Relaxed structures: Ti2NiAl5

Hydrostatic pressure was applied to Ti2NiAl5. The atoms and the lattice relaxed at each pressure.

Ti2NiAl5 (P2), unstable to distortion according to a learned potential, relaxed in r2SCAN (VASP):
{"group": "P2", "cell": {"a": 4.781, "b": 5.533, "c": 4.814, "beta": 108.12}, "sites": [["Al", "1a", 0, 0.9961, 0], ["Al", "1b", 0, 0.2476, 0.5], ["Al", "1c", 0.5, 0.2702, 0], ["Al", "1c", 0.5, 0.7454, 0], ["Al", "1d", 0.5, 0.0051, 0.5], ["Ni", "1a", 0, 0.4935, 0], ["Ti", "1b", 0, 0.7306, 0.5], ["Ti", "1d", 0.5, 0.5113, 0.5]]}

Ti2NiAl5 (P2), unstable to distortion according to a learned potential, relaxed in LDA (SIESTA):
{"group": "P2", "cell": {"a": 4.677, "b": 5.503, "c": 4.754, "beta": 107.22}, "sites": [["Al", "1a", 0, 0.9928, 0], ["Al", "1b", 0, 0.248, 0.5], ["Al", "1c", 0.5, 0.2731, 0], ["Al", "1c", 0.5, 0.7443, 0], ["Al", "1d", 0.5, 0.006, 0.5], ["Ni", "1a", 0, 0.4938, 0], ["Ti", "1b", 0, 0.7272, 0.5], ["Ti", "1d", 0.5, 0.5146, 0.5]]}

Ti2NiAl5 (P2), at 4 GPa, relaxed in PBEsol (VASP):
{"group": "P2", "cell": {"a": 4.679, "b": 5.489, "c": 4.748, "beta": 107.37}, "sites": [["Al", "1a", 0, 0.9937, 0], ["Al", "1b", 0, 0.2478, 0.5], ["Al", "1c", 0.5, 0.2717, 0], ["Al", "1c", 0.5, 0.7451, 0], ["Al", "1d", 0.5, 0.0059, 0.5], ["Ni", "1a", 0, 0.4932, 0], ["Ti", "1b", 0, 0.7288, 0.5], ["Ti", "1d", 0.5, 0.5138, 0.5]]}

Ti2NiAl5 (P2), at 4 GPa, relaxed in LDA (SIESTA):
{"group": "P2", "cell": {"a": 4.62, "b": 5.454, "c": 4.703, "beta": 107.08}, "sites": [["Al", "1a", 0, 0.9937, 0], ["Al", "1b", 0, 0.2471, 0.5], ["Al", "1c", 0.5, 0.2728, 0], ["Al", "1c", 0.5, 0.7455, 0], ["Al", "1d", 0.5, 0.0066, 0.5], ["Ni", "1a", 0, 0.4922, 0], ["Ti", "1b", 0, 0.727, 0.5], ["Ti", "1d", 0.5, 0.515, 0.5]]}

Ti2NiAl5 (P2), at 8 GPa, relaxed in PBEsol (VASP):
{"group": "P2", "cell": {"a": 4.624, "b": 5.443, "c": 4.701, "beta": 107.24}, "sites": [["Al", "1a", 0, 0.9943, 0], ["Al", "1b", 0, 0.2472, 0.5], ["Al", "1c", 0.5, 0.2714, 0], ["Al", "1c", 0.5, 0.7459, 0], ["Al", "1d", 0.5, 0.0063, 0.5], ["Ni", "1a", 0, 0.4922, 0], ["Ti", "1b", 0, 0.7286, 0.5], ["Ti", "1d", 0.5, 0.5141, 0.5]]}

Ti2NiAl5 (P2), at 8 GPa, relaxed in LDA (SIESTA):
{"group": "P2", "cell": {"a": 4.571, "b": 5.408, "c": 4.66, "beta": 107.01}, "sites": [["Al", "1a", 0, 0.9943, 0], ["Al", "1b", 0, 0.2464, 0.5], ["Al", "1c", 0.5, 0.2724, 0], ["Al", "1c", 0.5, 0.7464, 0], ["Al", "1d", 0.5, 0.007, 0.5], ["Ni", "1a", 0, 0.4913, 0], ["Ti", "1b", 0, 0.7269, 0.5], ["Ti", "1d", 0.5, 0.5153, 0.5]]}

Ti2NiAl5 (P2), at 16 GPa, relaxed in PBEsol (VASP):
{"group": "P2", "cell": {"a": 4.531, "b": 5.366, "c": 4.62, "beta": 106.99}, "sites": [["Al", "1a", 0, 0.9951, 0], ["Al", "1b", 0, 0.2462, 0.5], ["Al", "1c", 0.5, 0.2709, 0], ["Al", "1c", 0.5, 0.7471, 0], ["Al", "1d", 0.5, 0.007, 0.5], ["Ni", "1a", 0, 0.4908, 0], ["Ti", "1b", 0, 0.7283, 0.5], ["Ti", "1d", 0.5, 0.5147, 0.5]]}

Ti2NiAl5 (P2), at 16 GPa, relaxed in r2SCAN (VASP):
{"group": "P2", "cell": {"a": 4.568, "b": 5.363, "c": 4.639, "beta": 107.59}, "sites": [["Al", "1a", 0, 0.9973, 0], ["Al", "1b", 0, 0.2447, 0.5], ["Al", "1c", 0.5, 0.2699, 0], ["Al", "1c", 0.5, 0.7486, 0], ["Al", "1d", 0.5, 0.0071, 0.5], ["Ni", "1a", 0, 0.4899, 0], ["Ti", "1b", 0, 0.7295, 0.5], ["Ti", "1d", 0.5, 0.5131, 0.5]]}

Ti2NiAl5 (P2), at 16 GPa, relaxed in LDA (SIESTA):
{"group": "P2", "cell": {"a": 4.485, "b": 5.334, "c": 4.583, "beta": 106.78}, "sites": [["Al", "1a", 0, 0.9951, 0], ["Al", "1b", 0, 0.2455, 0.5], ["Al", "1c", 0.5, 0.2717, 0], ["Al", "1c", 0.5, 0.7476, 0], ["Al", "1d", 0.5, 0.0076, 0.5], ["Ni", "1a", 0, 0.49, 0], ["Ti", "1b", 0, 0.7267, 0.5], ["Ti", "1d", 0.5, 0.5159, 0.5]]}
